Relaxed structures: Nb3W5

In Nb3W5, every Nb atom was replaced by Ti, Mo or Ta. Each began in the structure of Nb3W5, and the atoms and the lattice relaxed within its symmetry.

Nb3W5 (I-4m2), relaxed in PBEsol (our DFT code):
{"group": "I-4m2", "cell": {"a": 4.513, "c": 12.754}, "sites": [["Nb", "2c", 0, 0.5, 0.25], ["Nb", "4e", 0, 0, 0.1241], ["W", "2d", 0, 0.5, 0.75], ["W", "4e", 0, 0, 0.376], ["W", "4f", 0, 0.5, 0.0002]]}

Nb3W5 (I-4m2), relaxed in BEEF-vdW (VASP):
{"group": "I-4m2", "cell": {"a": 4.563, "c": 12.898}, "sites": [["Nb", "2c", 0, 0.5, 0.25], ["Nb", "4e", 0, 0, 0.1241], ["W", "2d", 0, 0.5, 0.75], ["W", "4e", 0, 0, 0.376], ["W", "4f", 0, 0.5, 0.0002]]}

Nb3W5 (I-4m2), relaxed in r2SCAN+SOC (our DFT code):
{"group": "I-4m2", "cell": {"a": 4.54, "c": 12.837}, "sites": [["Nb", "2c", 0, 0.5, 0.25], ["Nb", "4e", 0, 0, 0.124], ["W", "2d", 0, 0.5, 0.75], ["W", "4e", 0, 0, 0.3762], ["W", "4f", 0, 0.5, 0.0002]]}

Ti3W5 (I-4m2), relaxed in PBEsol (our DFT code):
{"group": "I-4m2", "cell": {"a": 4.462, "c": 12.527}, "sites": [["Ti", "2c", 0, 0.5, 0.25], ["Ti", "4e", 0, 0, 0.1214], ["W", "2d", 0, 0.5, 0.75], ["W", "4e", 0, 0, 0.3748], ["W", "4f", 0, 0.5, 0.0024]]}

Ti3W5 (I-4m2), relaxed in BEEF-vdW (VASP):
{"group": "I-4m2", "cell": {"a": 4.514, "c": 12.671}, "sites": [["Ti", "2c", 0, 0.5, 0.25], ["Ti", "4e", 0, 0, 0.1217], ["W", "2d", 0, 0.5, 0.75], ["W", "4e", 0, 0, 0.3748], ["W", "4f", 0, 0.5, 0.0025]]}

Ti3W5 (I-4m2), relaxed in r2SCAN+SOC (our DFT code):
{"group": "I-4m2", "cell": {"a": 4.493, "c": 12.613}, "sites": [["Ti", "2d", 0, 0.5, 0.75], ["Ti", "4e", 0, 0, 0.3789], ["W", "2c", 0, 0.5, 0.25], ["W", "4e", 0, 0, 0.1247], ["W", "4f", 0, 0.5, 0.5026]]}

Mo3W5 (I-4m2), relaxed in PBEsol (our DFT code):
{"group": "I-4m2", "cell": {"a": 4.452, "c": 12.559}, "sites": [["Mo", "2c", 0, 0.5, 0.25], ["Mo", "4e", 0, 0, 0.1251], ["W", "2d", 0, 0.5, 0.75], ["W", "4e", 0, 0, 0.3748], ["W", "4f", 0, 0.5, 0.5001]]}

Mo3W5 (I-4m2), relaxed in BEEF-vdW (VASP):
{"group": "I-4m2", "cell": {"a": 4.501, "c": 12.704}, "sites": [["Mo", "2c", 0, 0.5, 0.25], ["Mo", "4e", 0, 0, 0.1251], ["W", "2d", 0, 0.5, 0.75], ["W", "4e", 0, 0, 0.3748], ["W", "4f", 0, 0.5, 0.5001]]}

Mo3W5 (I-4m2), relaxed in r2SCAN+SOC (our DFT code):
{"group": "I-4m2", "cell": {"a": 4.476, "c": 12.635}, "sites": [["Mo", "2d", 0, 0.5, 0.75], ["Mo", "4e", 0, 0, 0.3749], ["W", "2c", 0, 0.5, 0.25], ["W", "4e", 0, 0, 0.1251], ["W", "4f", 0, 0.5, 0.0002]]}

Ta3W5 (I-4m2), relaxed in PBEsol (our DFT code):
{"group": "I-4m2", "cell": {"a": 4.514, "c": 12.777}, "sites": [["Ta", "2c", 0, 0.5, 0.25], ["Ta", "4e", 0, 0, 0.123], ["W", "2d", 0, 0.5, 0.75], ["W", "4e", 0, 0, 0.3755], ["W", "4f", 0, 0.5, 0.0007]]}

Ta3W5 (I-4m2), relaxed in BEEF-vdW (VASP):
{"group": "I-4m2", "cell": {"a": 4.565, "c": 12.93}, "sites": [["Ta", "2c", 0, 0.5, 0.25], ["Ta", "4e", 0, 0, 0.1228], ["W", "2d", 0, 0.5, 0.75], ["W", "4e", 0, 0, 0.3755], ["W", "4f", 0, 0.5, 0.0008]]}

Ta3W5 (I-4m2), relaxed in r2SCAN+SOC (our DFT code):
{"group": "I-4m2", "cell": {"a": 4.537, "c": 12.852}, "sites": [["Ta", "2c", 0, 0.5, 0.25], ["Ta", "4e", 0, 0, 0.1226], ["W", "2d", 0, 0.5, 0.75], ["W", "4e", 0, 0, 0.3755], ["W", "4f", 0, 0.5, 0.0009]]}

Mo3W5 (I-4m2), held on the lattice of Nb3W5, relaxed in r2SCAN (our DFT code):
{"group": "I-4m2", "cell": {"a": 4.54, "c": 12.832}, "sites": [["Mo", "2c", 0, 0.5, 0.25], ["Mo", "4e", 0, 0, 0.125], ["W", "2d", 0, 0.5, 0.75], ["W", "4e", 0, 0, 0.375], ["W", "4f", 0, 0.5, 0.5001]]}

Mo3W5 (I-4m2), held on the lattice of Nb3W5, relaxed in PBEsol (our DFT code):
{"group": "I-4m2", "cell": {"a": 4.513, "c": 12.754}, "sites": [["Mo", "2c", 0, 0.5, 0.25], ["Mo", "4e", 0, 0, 0.1251], ["W", "2d", 0, 0.5, 0.75], ["W", "4e", 0, 0, 0.3749], ["W", "4f", 0, 0.5, 0.5001]]}

Mo3W5 (I-4m2), held on the lattice of Nb3W5, relaxed in BEEF-vdW (VASP):
{"group": "I-4m2", "cell": {"a": 4.563, "c": 12.899}, "sites": [["Mo", "2c", 0, 0.5, 0.25], ["Mo", "4e", 0, 0, 0.125], ["W", "2d", 0, 0.5, 0.75], ["W", "4e", 0, 0, 0.3749], ["W", "4f", 0, 0.5, 0.5001]]}

Mo3W5 (I-4m2), held on the lattice of Nb3W5, relaxed in r2SCAN+SOC (our DFT code):
{"group": "I-4m2", "cell": {"a": 4.54, "c": 12.837}, "sites": [["Mo", "2c", 0, 0.5, 0.25], ["Mo", "4e", 0, 0, 0.1251], ["W", "2d", 0, 0.5, 0.75], ["W", "4e", 0, 0, 0.375], ["W", "4f", 0, 0.5, 0.5002]]}
